Relaxed structures: MnCoNiSe3

In a sheet of MnCoNiSe3, one Se atom in 18 (next to 2 Mn and 3 Ni) was replaced by P or Cl. All runs used one cell of 36 atoms, in which the atoms and the in-plane lattice relaxed.

A sheet of MnCoNiSe3, spin-polarized, relaxed in r2SCAN (doubtful):
36
Lattice="10.5876 0 0 0 10.6123 0 0 0 16.3616" pbc="T T F"
Se 0.882 9.498 6.495
Se 4.412 9.498 6.495
Se 7.941 9.498 6.495
Se 2.647 6.01 6.563
Se 6.176 6.01 6.563
Se 9.705 6.01 6.563
Se 0.882 2.526 6.683
Se 4.412 2.526 6.683
Se 7.941 2.526 6.683
Ni 0.882 7.349 7.374
Ni 4.412 7.349 7.374
Ni 7.941 7.349 7.374
Co 0.882 0.644 8.126
Co 4.412 0.644 8.126
Co 7.941 0.644 8.126
Mn 0.882 4.689 8.065
Mn 4.412 4.689 8.065
Mn 7.941 4.689 8.065
Co 2.647 2.602 8.236
Co 6.176 2.602 8.236
Co 9.705 2.602 8.236
Mn 2.647 9.17 8.297
Mn 6.176 9.17 8.297
Mn 9.705 9.17 8.297
Ni 2.647 6.51 8.987
Ni 6.176 6.51 8.987
Ni 9.705 6.51 8.987
Se 2.647 0.721 9.678
Se 6.176 0.721 9.678
Se 9.705 0.721 9.678
Se 0.882 7.849 9.798
Se 4.412 7.849 9.798
Se 7.941 7.849 9.798
Se 2.647 4.361 9.866
Se 6.176 4.361 9.866
Se 9.705 4.361 9.866

A sheet of MnCoNiSe3, spin-polarized, relaxed in PBEsol (doubtful):
36
Lattice="10.252 0 0 0 10.1414 0 0 0 16.3616" pbc="T T F"
Se 2.563 5.622 6.582
Se 5.98 5.622 6.582
Se 9.398 5.622 6.582
Se 0.854 9.113 6.552
Se 4.272 9.113 6.552
Se 7.689 9.113 6.552
Se 0.854 2.538 6.747
Se 4.272 2.538 6.747
Se 7.689 2.538 6.747
Ni 0.854 6.983 7.38
Ni 4.272 6.983 7.38
Ni 7.689 6.983 7.38
Co 0.854 0.64 8.107
Co 4.272 0.64 8.107
Co 7.689 0.64 8.107
Mn 0.854 4.474 8.09
Mn 4.272 4.474 8.09
Mn 7.689 4.474 8.09
Co 2.563 2.462 8.255
Co 5.98 2.462 8.255
Co 9.398 2.462 8.255
Mn 2.563 8.77 8.272
Mn 5.98 8.77 8.272
Mn 9.398 8.77 8.272
Ni 2.563 6.26 8.981
Ni 5.98 6.26 8.981
Ni 9.398 6.26 8.981
Se 2.563 0.564 9.614
Se 5.98 0.564 9.614
Se 9.398 0.564 9.614
Se 2.563 4.131 9.809
Se 5.98 4.131 9.809
Se 9.398 4.131 9.809
Se 0.854 7.622 9.779
Se 4.272 7.622 9.779
Se 7.689 7.622 9.779

P substituting for Se (next to 2 Mn and 3 Ni) in a sheet of MnCoNiSe3, 1 in 18, spin-polarized, relaxed in r2SCAN (doubtful):
36
Lattice="10.9103 0 0 0 10.5 0 0 0 16.3616" pbc="T T F"
Se 4.57 9.431 6.525
Se 8.158 9.431 6.525
Se 0.909 9.465 6.495
Se 4.487 2.527 6.642
Se 8.242 2.527 6.642
Se 6.364 5.941 6.561
Se 2.793 5.977 6.591
Se 9.936 5.977 6.591
Se 0.909 2.583 6.732
Ni 0.909 7.256 7.177
Ni 4.589 7.269 7.369
Ni 8.139 7.269 7.369
Co 6.364 2.528 8.087
Mn 4.531 4.655 8.084
Mn 8.198 4.655 8.084
Co 4.55 0.674 8.244
Co 8.178 0.674 8.244
Co 2.723 2.546 8.23
Co 10.006 2.546 8.23
Mn 0.909 4.722 8.197
Co 0.909 0.631 8.313
Mn 2.732 9.036 8.254
Mn 9.997 9.036 8.254
Mn 6.364 9.06 8.302
Ni 6.364 6.441 8.978
Ni 2.718 6.495 8.968
Ni 10.011 6.495 8.968
P 0.909 7.622 9.349
Se 2.764 0.632 9.784
Se 9.965 0.632 9.784
Se 6.364 0.654 9.752
Se 6.364 4.282 9.816
Se 4.564 7.724 9.785
Se 8.165 7.724 9.785
Se 2.756 4.349 9.897
Se 9.973 4.349 9.897

P substituting for Se (next to 2 Mn and 3 Ni) in a sheet of MnCoNiSe3, 1 in 18, spin-polarized, relaxed in PBEsol (doubtful):
36
Lattice="10.2666 0 0 0 10.1323 0 0 0 16.3616" pbc="T T F"
Se 0.856 9.147 6.517
Se 2.601 5.597 6.598
Se 5.989 5.603 6.606
Se 9.376 5.597 6.598
Se 4.283 9.111 6.566
Se 7.695 9.111 6.566
Se 4.27 2.519 6.788
Se 7.708 2.519 6.788
Se 0.856 2.566 6.783
Ni 0.856 6.976 7.219
Ni 4.286 6.983 7.388
Ni 7.692 6.983 7.388
Co 0.856 0.643 8.102
Co 4.268 0.628 8.139
Co 7.71 0.628 8.139
Mn 0.856 4.483 8.133
Mn 4.29 4.46 8.113
Mn 7.687 4.46 8.113
Co 5.989 2.449 8.28
Co 2.559 2.466 8.3
Co 9.418 2.466 8.3
Mn 2.541 8.765 8.267
Mn 5.989 8.761 8.285
Mn 9.436 8.765 8.267
Ni 2.551 6.282 8.973
Ni 5.989 6.253 8.991
Ni 9.427 6.282 8.973
P 0.856 7.551 9.371
Se 2.55 0.541 9.627
Se 9.428 0.541 9.627
Se 5.989 0.554 9.633
Se 5.989 4.126 9.829
Se 2.573 4.153 9.837
Se 9.405 4.153 9.837
Se 4.281 7.626 9.783
Se 7.697 7.626 9.783

Cl substituting for Se (next to 2 Mn and 3 Ni) in a sheet of MnCoNiSe3, 1 in 18, spin-polarized, relaxed in r2SCAN (doubtful):
36
Lattice="10.5778 0 0 0 10.5993 0 0 0 16.3616" pbc="T T F"
Se 4.495 9.492 6.441
Se 7.846 9.492 6.441
Se 2.654 5.977 6.535
Se 9.686 5.977 6.535
Se 0.881 9.495 6.535
Se 6.17 6.037 6.588
Se 0.881 2.48 6.7
Se 4.392 2.55 6.677
Se 7.949 2.55 6.677
Ni 0.881 7.324 7.202
Ni 4.367 7.344 7.373
Ni 7.974 7.344 7.373
Mn 0.881 4.658 8.012
Co 4.42 0.65 8.098
Co 7.921 0.65 8.098
Mn 4.395 4.707 8.087
Mn 7.946 4.707 8.087
Co 0.881 0.626 8.197
Co 6.17 2.607 8.222
Mn 2.722 9.193 8.223
Mn 9.619 9.193 8.223
Co 2.642 2.591 8.253
Co 9.698 2.591 8.253
Mn 6.17 9.156 8.309
Ni 6.17 6.522 8.994
Ni 2.48 6.585 8.964
Ni 9.86 6.585 8.964
Se 2.685 0.709 9.681
Se 6.17 0.736 9.678
Se 9.656 0.709 9.681
Se 2.632 4.371 9.847
Se 9.709 4.371 9.847
Se 4.352 7.852 9.767
Se 7.989 7.852 9.767
Se 6.17 4.375 9.861
Cl 0.881 7.497 10.315

Cl substituting for Se (next to 2 Mn and 3 Ni) in a sheet of MnCoNiSe3, 1 in 18, spin-polarized, relaxed in PBEsol (doubtful):
36
Lattice="10.2698 0 0 0 10.1036 0 0 0 16.3616" pbc="T T F"
Se 0.856 9.095 6.479
Se 4.349 9.081 6.515
Se 7.632 9.081 6.515
Se 2.574 5.613 6.6
Se 5.991 5.618 6.606
Se 9.407 5.613 6.6
Se 0.856 2.525 6.736
Se 4.284 2.569 6.749
Se 7.698 2.569 6.749
Ni 0.856 6.994 7.253
Ni 4.268 6.954 7.426
Ni 7.714 6.954 7.426
Mn 0.856 4.469 8.047
Co 0.856 0.594 8.09
Co 4.305 0.658 8.073
Co 7.676 0.658 8.073
Mn 4.268 4.477 8.129
Mn 7.714 4.477 8.129
Mn 2.616 8.758 8.117
Mn 9.366 8.758 8.117
Co 2.563 2.437 8.251
Co 9.418 2.437 8.251
Co 5.991 2.483 8.257
Mn 5.991 8.745 8.303
Ni 5.991 6.243 9.023
Ni 2.416 6.34 8.989
Ni 9.565 6.34 8.989
Se 2.576 0.512 9.57
Se 9.406 0.512 9.57
Se 5.991 0.582 9.616
Se 4.256 7.611 9.749
Se 7.725 7.611 9.749
Se 2.545 4.128 9.779
Se 5.991 4.12 9.842
Se 9.436 4.128 9.779
Cl 0.856 7.137 10.363
